Relaxed structures: Bi2Si3O9

In Bi2Si3O9, one Si atom in 6 was replaced by Ru, Rh or Ir. All runs used one cell of 28 atoms, in which the atoms and the lattice relaxed.

Ru substituting for Si in Bi2Si3O9 (P63/m), 1 in 6, relaxed in HSE06:
28
Lattice="7.0181 -0.0184 0 -3.5252 5.8763 0 0 0 9.6867" pbc="T T T"
Bi -0.031 3.926 0.172
O 2.646 0.368 0.85
O 5.157 1.914 1.059
O 2.611 3.324 1.114
Ru 1.789 0.683 2.422
Si 5.689 1.246 2.422
O 0.26 1.704 2.422
Si 3.035 4.203 2.422
O -2.445 4.727 2.422
O 2.01 5.501 2.422
O 2.611 3.324 3.729
O 5.157 1.914 3.785
O 2.646 0.368 3.993
Bi -0.031 3.926 4.672
Bi 3.534 2.009 5.121
O 0.89 2.435 5.917
O -1.773 3.881 5.925
O 0.916 5.374 5.927
O 1.534 0.322 7.265
O 6.013 1.074 7.265
Si 0.537 1.631 7.265
O 3.071 4.393 7.265
Si -2.309 4.607 7.265
Si 1.815 5.454 7.265
O 0.89 2.435 8.613
O -1.773 3.881 8.605
O 0.916 5.374 8.603
Bi 3.534 2.009 9.409

Ru substituting for Si in Bi2Si3O9 (P63/m), 1 in 6, relaxed in PBEsol:
28
Lattice="6.9208 -0.0284 0 -3.4848 5.8193 0 0 0 9.6568" pbc="T T T"
Bi -0.046 3.867 0.259
O 2.607 0.325 0.834
O 5.103 1.931 1.032
O 2.537 3.265 1.102
Ru 1.788 0.709 2.414
Si 5.592 1.25 2.414
O 0.268 1.749 2.414
Si 2.998 4.136 2.414
O -2.365 4.662 2.414
O 1.959 5.441 2.414
O 2.537 3.265 3.727
O 5.103 1.931 3.797
O 2.607 0.325 3.994
Bi -0.046 3.867 4.57
Bi 3.47 1.971 5.188
O 0.931 2.412 5.878
O -1.771 3.796 5.891
O 0.856 5.351 5.888
O 1.557 0.314 7.243
O 5.914 1.086 7.243
Si 0.549 1.629 7.243
O 2.998 4.32 7.243
Si -2.274 4.539 7.243
Si 1.748 5.4 7.243
O 0.931 2.412 8.607
O -1.771 3.796 8.594
O 0.856 5.351 8.597
Bi 3.47 1.971 9.297

Ru substituting for Si in Bi2Si3O9 (P63/m), 1 in 6, relaxed in r2SCAN:
28
Lattice="6.973 -0.0249 0 -3.508 5.8562 0 0 0 9.5962" pbc="T T T"
Bi -0.039 3.906 0.237
O 2.621 0.352 0.815
O 5.121 1.908 1.03
O 2.584 3.296 1.093
Ru 1.784 0.708 2.399
Si 5.637 1.24 2.399
O 0.251 1.737 2.399
Si 3.026 4.17 2.399
O -2.402 4.694 2.399
O 2 5.473 2.399
O 2.584 3.296 3.706
O 5.121 1.908 3.768
O 2.621 0.352 3.983
Bi -0.039 3.906 4.561
Bi 3.503 1.994 5.142
O 0.899 2.428 5.844
O -1.767 3.856 5.856
O 0.894 5.359 5.855
O 1.54 0.326 7.197
O 5.965 1.075 7.197
Si 0.535 1.635 7.197
O 3.044 4.369 7.197
Si -2.287 4.59 7.197
Si 1.787 5.429 7.197
O -1.767 3.856 8.538
O 0.894 5.359 8.539
O 0.899 2.428 8.55
Bi 3.503 1.994 9.253

Rh substituting for Si in Bi2Si3O9 (P63/m), 1 in 6, spin-polarized, relaxed in HSE06 (doubtful: the cells may differ in a second way, such as a distortion that only some of them made, so their differences needn't come from the stated change):
28
Lattice="7.05 -0.102 0.0934 -3.6125 5.7641 -0.0089 0.1339 0.0636 9.736" pbc="T T T"
Bi -0.12 3.793 0.236
O 2.604 3.569 0.901
O 2.503 0.463 1.114
O 4.951 1.846 1.269
O 0.193 1.694 2.104
Si 2.967 4.045 2.407
Si 5.7 1.157 2.509
O -2.606 4.708 2.654
O 1.898 5.292 2.66
Rh 1.743 0.783 2.751
O 2.602 2.73 3.364
O 5.375 1.827 3.958
O 2.833 0.215 4.158
Bi -0.016 3.862 4.719
Bi 3.693 1.838 5.214
O 1.051 2.481 6.025
O -1.712 3.83 6.004
O 0.993 5.35 5.996
Si -2.276 4.547 7.338
O 1.677 0.369 7.351
O 6.176 1.064 7.407
Si 0.67 1.669 7.353
O 3.127 4.287 7.383
Si 1.865 5.352 7.371
O 0.977 2.423 8.741
O -1.752 3.822 8.683
O 0.906 5.284 8.663
Bi 3.543 2.015 9.556

Rh substituting for Si in Bi2Si3O9 (P63/m), 1 in 6, spin-polarized, relaxed in PBEsol (doubtful: the cells may differ in a second way, such as a distortion that only some of them made, so their differences needn't come from the stated change):
28
Lattice="6.9216 -0.0777 0.1152 -3.5275 5.7081 -0.0301 0.1615 0.0468 9.7227" pbc="T T T"
Bi -0.106 3.784 0.331
O 2.491 3.558 0.88
O 2.453 0.417 1.05
O 4.818 1.9 1.318
O 0.22 1.705 2.034
Si 2.942 3.99 2.387
Si 5.601 1.181 2.53
O -2.477 4.606 2.587
Rh 1.754 0.771 2.733
O 1.874 5.254 2.683
O 2.555 2.684 3.365
O 5.355 1.846 4.012
O 2.751 0.2 4.188
Bi 0.017 3.779 4.625
Bi 3.648 1.805 5.316
O 1.121 2.463 5.99
O -1.655 3.733 5.973
O 0.976 5.322 5.985
O 1.721 0.363 7.33
Si 0.704 1.671 7.336
Si -2.172 4.48 7.32
O 6.071 1.104 7.405
O 3.095 4.242 7.39
Si 1.844 5.324 7.374
O 1.04 2.416 8.73
O -1.678 3.753 8.68
O 0.898 5.295 8.686
Bi 3.493 1.986 9.471

Rh substituting for Si in Bi2Si3O9 (P63/m), 1 in 6, spin-polarized, relaxed in r2SCAN (doubtful: the cells may differ in a second way, such as a distortion that only some of them made, so their differences needn't come from the stated change):
28
Lattice="6.9808 -0.0812 0.1025 -3.56 5.7522 -0.0305 0.146 0.0357 9.656" pbc="T T T"
Bi -0.103 3.821 0.295
O 2.557 3.568 0.874
O 2.449 0.444 1.022
O 4.856 1.855 1.286
O 0.197 1.699 2.045
Si 2.969 4.028 2.374
Si 5.643 1.167 2.5
O -2.516 4.65 2.586
O 1.911 5.289 2.643
Rh 1.752 0.774 2.71
O 2.59 2.731 3.349
O 5.36 1.832 3.963
O 2.797 0.211 4.149
Bi 0.005 3.822 4.607
Bi 3.668 1.83 5.243
O 1.071 2.451 5.938
O -1.672 3.793 5.935
O 0.994 5.323 5.937
O 1.687 0.361 7.293
Si 0.676 1.663 7.282
O 3.121 4.278 7.33
Si -2.211 4.524 7.271
Si 1.863 5.343 7.312
O 6.111 1.077 7.35
O -1.699 3.798 8.617
O 0.915 5.297 8.614
O 1.001 2.432 8.657
Bi 3.518 1.989 9.407

Ir substituting for Si in Bi2Si3O9 (P63/m), 1 in 6, spin-polarized, relaxed in HSE06 (doubtful: the cells may differ in a second way, such as a distortion that only some of them made, so their differences needn't come from the stated change):
28
Lattice="7.0026 -0.0863 0.0894 -3.5759 5.75 -0.011 0.128 0.0571 9.7972" pbc="T T T"
Bi -0.092 3.808 0.219
O 2.576 3.557 0.893
O 2.392 0.464 1.007
O 4.867 1.808 1.305
O 0.201 1.694 2.086
Si 2.979 4.012 2.396
Si 5.673 1.152 2.523
O -2.535 4.646 2.61
Ir 1.771 0.771 2.749
O 1.928 5.27 2.691
O 2.606 2.693 3.356
O 5.37 1.811 3.989
O 2.757 0.222 4.236
Bi 0.005 3.839 4.742
Bi 3.708 1.823 5.272
O -1.678 3.807 6.035
O 0.996 5.357 6.025
O 1.069 2.492 6.058
O 1.687 0.372 7.371
O 6.142 1.085 7.426
Si 0.683 1.674 7.383
O 3.128 4.291 7.409
Si -2.229 4.534 7.372
Si 1.873 5.357 7.402
O -1.701 3.815 8.712
O 0.923 5.289 8.698
O 0.992 2.428 8.768
Bi 3.503 1.993 9.592

Ir substituting for Si in Bi2Si3O9 (P63/m), 1 in 6, spin-polarized, relaxed in PBEsol (doubtful: the cells may differ in a second way, such as a distortion that only some of them made, so their differences needn't come from the stated change):
28
Lattice="6.8838 -0.0663 0.1166 -3.4993 5.6974 -0.0342 0.1638 0.0415 9.7742" pbc="T T T"
Bi -0.095 3.796 0.315
O 2.487 3.55 0.872
O 2.36 0.418 0.966
O 4.769 1.863 1.337
O 0.233 1.718 2.035
Si 2.961 3.963 2.376
Si 5.584 1.178 2.544
O -2.408 4.558 2.54
Ir 1.781 0.76 2.735
O 1.914 5.237 2.706
O 2.558 2.659 3.36
O 5.344 1.839 4.032
O 2.689 0.209 4.251
Bi 0.038 3.755 4.639
Bi 3.662 1.791 5.372
O 1.137 2.466 6.015
O -1.62 3.715 5.999
O 0.987 5.317 6.007
Si -2.129 4.467 7.346
O 1.732 0.363 7.35
O 6.047 1.114 7.422
Si 0.716 1.672 7.361
O 3.101 4.239 7.414
Si 1.855 5.319 7.399
O -1.635 3.742 8.703
O 0.915 5.293 8.713
O 1.05 2.419 8.752
Bi 3.476 1.967 9.5

Ir substituting for Si in Bi2Si3O9 (P63/m), 1 in 6, spin-polarized, relaxed in r2SCAN (doubtful: the cells may differ in a second way, such as a distortion that only some of them made, so their differences needn't come from the stated change):
28
Lattice="6.94 -0.0712 0.1053 -3.5315 5.7381 -0.0329 0.15 0.0342 9.7173" pbc="T T T"
Bi -0.09 3.829 0.279
O 2.356 0.443 0.943
O 2.545 3.556 0.87
O 4.801 1.814 1.31
O 0.211 1.703 2.036
Si 2.983 3.995 2.368
Si 5.625 1.16 2.515
O -2.451 4.597 2.545
Ir 1.779 0.764 2.718
O 1.943 5.265 2.674
O 2.591 2.696 3.346
O 5.353 1.82 3.987
O 2.726 0.217 4.225
Bi 0.028 3.801 4.631
Bi 3.687 1.809 5.305
O 1.092 2.465 5.978
O -1.634 3.773 5.968
O 1.005 5.331 5.965
O 1.702 0.366 7.316
Si 0.693 1.67 7.317
Si -2.167 4.512 7.305
Si 1.873 5.342 7.344
O 6.089 1.092 7.377
O 3.126 4.278 7.359
O -1.655 3.792 8.65
O 0.93 5.294 8.647
O 1.015 2.433 8.693
Bi 3.495 1.97 9.451
